Relaxed structures: NbV2Ga2

Films of NbV2Ga2 with (001) faces were cut to different thicknesses. Each has the bulk's composition, and bare surfaces. Indices refer to the conventional cell of the ordered crystal (C2/m). On the tetragonal axes of the simpler crystal in which V and Ga aren't told apart, (001) is of the type {110}. The in-plane lattice was held at the bulk's, and all atoms relaxed.

The (001) surface of NbV2Ga2 (C2/m), 4.8 Å film, spin-polarized, relaxed in r2SCAN:
5
Lattice="3.4024 0 0 -1.7012 4.505 0 0 0 16.731" pbc="T T F"
V 1.701 3.541 6.539
Ga 0 1.725 7.307
Nb 0 4.404 8.365
Ga 1.701 2.577 9.424
V 0 0.762 10.191

The (001) surface of NbV2Ga2 (C2/m), 4.8 Å film, spin-polarized, relaxed in PBEsol:
5
Lattice="3.3432 0 0 -1.6716 4.5048 0 0 0 16.731" pbc="T T F"
V 1.672 3.554 6.605
Ga 0 1.729 7.291
Nb 0 4.404 8.365
Ga 1.672 2.574 9.44
V 0 0.748 10.126

The (001) surface of NbV2Ga2 (C2/m), 9.7 Å film, spin-polarized, relaxed in r2SCAN:
10
Lattice="3.4024 0 0 -1.7012 4.505 0 0 0 21.5798" pbc="T T F"
V 1.701 3.532 6.532
Ga 0 1.724 7.305
Nb 0 4.42 8.342
Ga 1.701 2.567 9.445
V 0 0.682 10.258
V 0 3.52 11.322
Ga 1.701 1.635 12.134
Nb 1.701 4.286 13.237
Ga 0 2.477 14.275
V 1.701 0.669 15.048

The (001) surface of NbV2Ga2 (C2/m), 9.7 Å film, spin-polarized, relaxed in PBEsol:
10
Lattice="3.3432 0 0 -1.6716 4.5048 0 0 0 21.5798" pbc="T T F"
V 1.672 3.565 6.725
Ga 0 1.717 7.161
Nb 0 4.454 8.357
Ga 1.672 2.574 9.39
V 0 0.696 10.319
V 0 3.505 11.261
Ga 1.672 1.627 12.19
Nb 1.672 4.252 13.223
Ga 0 2.485 14.419
V 1.672 0.637 14.854

The (001) surface of NbV2Ga2 (C2/m), 14.5 Å film, relaxed in r2SCAN (doubtful: the cells may be in different spin or electronic states, so their differences needn't come from the stated change):
15
Lattice="3.4024 0 0 -1.7012 4.505 0 0 0 26.4286" pbc="T T F"
V 1.701 3.416 6.743
Ga 0 1.62 7.144
Nb 0 4.389 8.331
Ga 1.701 2.539 9.439
V 0 0.631 10.287
V 0 3.465 11.324
Ga 1.701 1.617 12.127
Nb 1.701 4.303 13.214
Ga 0 2.483 14.301
V 1.701 0.635 15.105
V 1.701 3.47 16.141
Ga 0 1.562 16.989
Nb 0 4.216 18.098
Ga 1.701 2.48 19.285
V 0 0.685 19.685

The (001) surface of NbV2Ga2 (C2/m), 14.5 Å film, relaxed in PBEsol:
15
Lattice="3.3432 0 0 -1.6716 4.5048 0 0 0 26.4286" pbc="T T F"
V 1.672 3.558 6.753
Ga 0 1.706 7.146
Nb 0 4.441 8.361
Ga 1.672 2.57 9.423
V 0 0.66 10.289
V 0 3.503 11.321
Ga 1.672 1.636 12.134
Nb 1.672 4.302 13.214
Ga 0 2.464 14.294
V 1.672 0.598 15.107
V 1.672 3.44 16.139
Ga 0 1.53 17.005
Nb 0 4.164 18.068
Ga 1.672 2.394 19.282
V 0 0.542 19.676
